Crystal record: Au2HgSnS2Te2 (Fmm2)

Au2HgSnS2Te2 was modelled from Ag2HgSnS2Te2 (Fmm2) by replacing Ag by Au.

Method
VASP relaxed the cell in r2SCAN, with PBE PAW potentials (S, Sn_d, Te, Au, Hg), a 450 eV cutoff, Gaussian smearing of 0.1 eV. That geometry also served for the hybrid HSE06 (VASP). A copy was also relaxed with PBEsol (VASP) and the machine-learned potential PET-MAD-S 1.6.

Computing times, on virtual CPUs of a shared Intel Xeon server
Method | k-points | One run
r2SCAN (VASP) | 7×7×7 | not given
r2SCAN (GPAW) | 7×7×7 | 4.8 min on 8 CPUs
PBEsol (VASP) | 7×7×7 | not given
SCAN (GPAW) | 7×7×7 | 6.9 min on 6 CPUs
TASK (VASP) | 7×7×7 | not given
HSE06 (VASP) | 4×4×4 | not given
PET-MAD-S 1.6 | n/a | under 1 s on 1 CPU
One run is the wall time to compute the 8-atom cell from scratch, at fixed geometry with those k-points, plus any analysis of its bands, orbitals and charges, which differs between methods.

A machine-learned potential finds that this structure, once disturbed, distorts and gains at least 46 meV per atom. Spin-orbit coupling is left out of the properties listed below, though the crystal holds Hg and Te. The formation energy's elemental references include the S8 molecule. The density of states is a broadened average over interpolated bands, and can be 20% or more from the value at the Fermi level itself.

Structure
{"space_group": "Fmm2 (No. 42)", "abc_angstrom": [8.519, 8.837, 12.151], "angles": [90, 90, 90], "sites": [["S", "8d", 0.2599, 0, 0.0924], ["Au", "8b", 0.25, 0.25, 0.008], ["Sn", "4a", 0, 0, 0.7095], ["Te", "8c", 0, 0.2593, 0.3554], ["Hg", "4a", 0, 0, 0.2267]]}

Stability
At 0 K, PET-MAD-S 1.6 finds a vibration that is very soft or unstable.

Properties
Property | r2SCAN | HSE06 | PBEsol | PET-MAD-S 1.6
Band gap (eV) | 0.03 | 0.23 | 0.00 | n/a
Formation energy (eV/atom) | −0.104 | n/a | −0.062 | −0.105
Volume per atom (Å³) | 28.58 | n/a | 27.87 | 28.46
Density of states at E_F (states/eV per atom) | n/a | n/a | 0.17 | n/a

The r2SCAN gap is so narrow that the bands may be crossed or inverted.